Relaxed structures: TaC

In TaC, every Ta atom was replaced by Ti, V, Zr or Nb. Each began in the structure of TaC, and the atoms and the lattice relaxed within its symmetry.

VC (Fm-3m), held on the lattice of TaC, spin-polarized, relaxed in PBE (Quantum ESPRESSO):
{"group": "Fm-3m", "cell": {"a": 4.475}, "sites": [["C", "4b", 0, 0, 0.5], ["V", "4a", 0, 0, 0]]}
